Relaxed structures: MgPbSn2Te4

In MgPbSn2Te4, every Mg atom was replaced by Be or Ca. Each began in the structure of MgPbSn2Te4, and the atoms and the lattice relaxed within its symmetry.

MgPbSn2Te4 (P2/m), relaxed in rev-vdW-DF2 (CP2K):
{"group": "P2/m", "cell": {"a": 7.811, "b": 4.532, "c": 7.858, "beta": 109.36}, "sites": [["Mg", "1f", 0, 0.5, 0.5], ["Pb", "1a", 0, 0, 0], ["Sn", "1e", 0.5, 0.5, 0], ["Sn", "1g", 0.5, 0, 0.5], ["Te", "2m", 0.2378, 0, 0.7337], ["Te", "2n", 0.2455, 0.5, 0.2628]]}

CaPbSn2Te4 (P2/m), relaxed in rev-vdW-DF2 (CP2K):
{"group": "P2/m", "cell": {"a": 7.949, "b": 4.583, "c": 7.954, "beta": 109.4}, "sites": [["Ca", "1e", 0.5, 0.5, 0], ["Pb", "1a", 0, 0, 0], ["Sn", "1f", 0, 0.5, 0.5], ["Sn", "1g", 0.5, 0, 0.5], ["Te", "2m", 0.2568, 0, 0.7523], ["Te", "2n", 0.2568, 0.5, 0.2517]]}
